Relaxed structures: Ga2Al5As7

One point defect at a time was put into Ga2Al5As7: Al interstitial; O interstitial. The perfect cell has 28 atoms. Its lattice was held, and the atoms relaxed.

Ga2Al5As7 (Imm2), relaxed in r2SCAN:
{"group": "Imm2", "cell": {"a": 4.014, "b": 28.089, "c": 5.674}, "sites": [["Al", "2b", 0, 0.5, 0.9997], ["Al", "4d", 0, 0.0715, 0.9995], ["Al", "4d", 0, 0.357, 0.9996], ["As", "2a", 0, 0, 0.2498], ["As", "4d", 0, 0.1429, 0.2502], ["As", "4d", 0, 0.2857, 0.2506], ["As", "4d", 0, 0.4285, 0.2497], ["Ga", "4d", 0, 0.2145, 0.0007]]}

Ga2Al5As7 (Imm2), relaxed in PBEsol:
{"group": "Imm2", "cell": {"a": 4.012, "b": 28.068, "c": 5.668}, "sites": [["Al", "2b", 0, 0.5, 0.9997], ["Al", "4d", 0, 0.0715, 0.9997], ["Al", "4d", 0, 0.357, 0.9996], ["As", "2a", 0, 0, 0.2498], ["As", "4d", 0, 0.143, 0.2499], ["As", "4d", 0, 0.2857, 0.2509], ["As", "4d", 0, 0.4285, 0.2497], ["Ga", "4d", 0, 0.2145, 0.0005]]}

A neutral Al interstitial in Ga2Al5As7 (Imm2), 28-atom cell, relaxed in r2SCAN:
29
Lattice="4.0142 0 -5.6738 4.0142 0 5.6738 2.0071 -14.0447 2.8369" pbc="T T T"
Al 6.049 -12.05 -2.776
Al 2.021 -0.001 -2.767
As 4.039 -8.133 -1.456
As 4.047 -3.851 -1.424
Ga 2.467 -6.014 -0.94
Al 5.267 -6.001 -0.867
Al 4.039 -10.082 0.047
Al 8.056 -14.038 0.069
Al 8.051 -10.055 0.053
Al 8.043 -1.969 0.098
Al 4.048 -1.935 0.094
Ga 7.969 -6 0.259
As 2.044 -10.083 1.44
As 6.034 -10.081 1.445
As 6.043 -14.027 1.464
As 5.878 -6.025 1.513
As 2.044 -1.977 1.476
As 6.033 -2.001 1.504
As 2.064 -6.015 1.557
Ga 2.083 -8.082 2.839
Ga 5.961 -8.083 2.841
Al 6.036 -12.049 2.896
Al 2.071 -3.98 2.892
Al 5.973 -4.019 2.921
As 8.048 -12.06 4.293
As 4.037 -12.047 4.311
As 4.013 -8.021 4.372
As 4.005 -3.98 4.403
As 6.042 -14.04 7.158

A neutral Al interstitial in Ga2Al5As7 (Imm2), 28-atom cell, relaxed in PBEsol:
29
Lattice="4.0116 0 -5.6684 4.0116 0 5.6684 2.0058 -14.0339 2.8342" pbc="T T T"
Al 6.044 -12.048 -2.773
Al 2.012 -0.001 -2.772
As 4.03 -8.122 -1.46
As 4.038 -3.863 -1.432
Ga 2.464 -6.017 -0.952
Al 5.336 -6.005 -0.924
Al 4.035 -10.074 0.035
Al 8.05 -14.017 0.066
Al 8.042 -10.031 0.054
Al 8.033 -1.979 0.093
Al 4.044 -1.937 0.074
Ga 7.978 -5.99 0.361
As 2.045 -10.084 1.435
As 6.022 -10.072 1.441
As 6.033 -14.015 1.451
As 5.82 -6.023 1.514
As 2.045 -1.96 1.462
As 6.02 -1.999 1.494
As 2.123 -6.012 1.574
Ga 2.088 -8.099 2.845
Ga 5.943 -8.084 2.844
Al 6.025 -12.041 2.887
Al 5.955 -4.005 2.913
Al 2.077 -3.948 2.885
As 8.037 -12.053 4.281
As 4.032 -12.025 4.307
As 4.029 -0.003 4.316
As 4.008 -7.976 4.399
As 3.998 -4.014 4.424

A neutral O interstitial in Ga2Al5As7 (Imm2), 28-atom cell, relaxed in r2SCAN:
29
Lattice="4.0142 0 -5.6738 4.0142 0 5.6738 2.0071 -14.0447 2.8369" pbc="T T T"
Al 5.98 -11.965 -2.852
Al 6.024 -3.94 -2.832
As 3.921 -8.053 -1.589
As 4.029 -3.944 -1.398
As 3.986 -0.019 -1.438
Ga 3.896 -6.067 -0.2
Al 3.947 -9.995 -0.084
Al 8.005 -13.988 0.002
Al 3.965 -13.921 0.033
Al 4.011 -1.974 0.043
Al 7.957 -1.874 0.105
As 5.967 -6.41 1.057
As 5.975 -10.178 1.273
As 1.972 -9.984 1.363
As 2.018 -5.953 1.388
As 1.99 -1.941 1.427
As 5.966 -1.849 1.493
O 5.612 -5.163 2.22
Ga 5.961 -8.228 2.671
Al 5.985 -12.084 2.794
Ga 1.978 -7.979 2.759
Al 5.949 -3.725 3.041
As 4.013 -7.994 4.149
As 3.989 -12.009 4.211
As 7.974 -11.986 4.209
As 3.915 -3.842 4.381
Al 4 -9.994 5.595
Ga 4.08 -5.971 5.567
As 5.976 -13.966 7.113

A neutral O interstitial in Ga2Al5As7 (Imm2), 28-atom cell, relaxed in PBEsol:
29
Lattice="4.0116 0 -5.6684 4.0116 0 5.6684 2.0058 -14.0339 2.8342" pbc="T T T"
Al 5.979 -11.949 -2.846
As 3.917 -8.05 -1.597
As 4.034 -3.954 -1.412
As 3.987 -0.03 -1.445
Ga 3.896 -6.07 -0.21
Al 3.944 -9.983 -0.086
Al 8.007 -13.973 -0.001
Al 3.963 -13.907 0.033
Al 4.013 -1.984 0.032
Al 7.956 -1.86 0.113
As 5.96 -6.409 1.058
As 5.971 -10.18 1.266
As 1.974 -9.969 1.366
As 2.03 -5.947 1.386
As 1.998 -1.937 1.423
As 5.96 -1.85 1.49
O 5.53 -5.178 2.238
Ga 5.949 -8.232 2.667
Al 5.982 -12.085 2.788
Ga 1.981 -7.968 2.76
Al 2.024 -3.937 2.835
Al 5.942 -3.73 3.037
As 3.99 -11.992 4.208
As 7.969 -11.976 4.203
As 4.008 -7.971 4.153
As 3.914 -3.831 4.388
Al 4.001 -9.974 5.592
Ga 4.084 -5.952 5.577
As 5.975 -13.95 7.109
